Computed properties of YAg7O12 (Im-3)

This crystal was modelled from LaCu7O12 (Im-3) by replacing Cu by Ag, then replacing La by Y.

VASP relaxed the cell in r2SCAN, with PBE PAW potentials (O, Y_sv, Ag), a 520 eV cutoff, Gaussian smearing of 0.1 eV. That geometry also served for the hybrid HSE06 (VASP). A copy was also relaxed with the machine-learned potential SevenNet-l3i5.

Computing times, on virtual CPUs of a shared Intel Xeon server
Method | k-points | One run
r2SCAN (VASP) | 6×6×6 | 2 min on 6 CPUs
OFR2 (VASP) | 6×6×6 | 1.9 min on 4 CPUs
HSE06 (VASP) | 6×6×6 | 80 min on 16 CPUs
SevenNet-l3i5 | n/a | 1.2 s on 1 CPU
One run is the wall time to compute the 20-atom cell from scratch, at fixed geometry with those k-points, plus any analysis of its bands, orbitals and charges, which differs between methods. HSE06 (VASP) takes its exact exchange from every second k-point along each axis.

HSE06 tends to make a metal's bands too wide and its moments too large, so a GGA is often nearer to measurement. The density of states is a broadened average over interpolated bands, and can be 20% or more from the value at the Fermi level itself. The k-mesh alone can make changes of about 3% in the density of states, so its trend here is hardly resolved.

Method | Formation energy (eV/atom) | Volume per atom (Å³) | Density of states within 0.4 eV of E_F (states/eV per atom)
r2SCAN | −0.539 | 11.93 | 0.32
HSE06 | n/a | n/a | 0.21
SevenNet-l3i5 | −0.331 | 12.66 | n/a

It has no band gap in r2SCAN, and the states at the Fermi level are mainly O p and Ag d. It has none in HSE06 either. In Quantum ESPRESSO, PBEsol gives a formation energy of −0.462 eV/atom (while in VASP it gives −0.509 eV/atom).

At 0 K, SevenNet-l3i5 finds it unstable, with imaginary vibration at the zone centre (down to 100i cm⁻¹).

The crystal is cubic (Im-3). Its primitive cell in POSCAR format:
YAg7O12
1.0
-3.9068 3.9068 3.9068
3.9068 -3.9068 3.9068
3.9068 3.9068 -3.9068
O Ag Y
12 7 1
Direct
0.1646 0.7034 0.8679
0.8354 0.2967 0.1321
0.8354 0.7034 0.5388
0.1646 0.2967 0.4612
0.2967 0.1321 0.8354
0.7034 0.8679 0.1646
0.2967 0.4612 0.1646
0.7034 0.5388 0.8354
0.4612 0.1646 0.2967
0.5388 0.8354 0.7034
0.1321 0.8354 0.2967
0.8679 0.1646 0.7034
0.5 0.5 0
0.5 0 0.5
0 0.5 0.5
0.5 0 0
0.5 0.5 0.5
0 0.5 0
0 0 0.5
0 0 0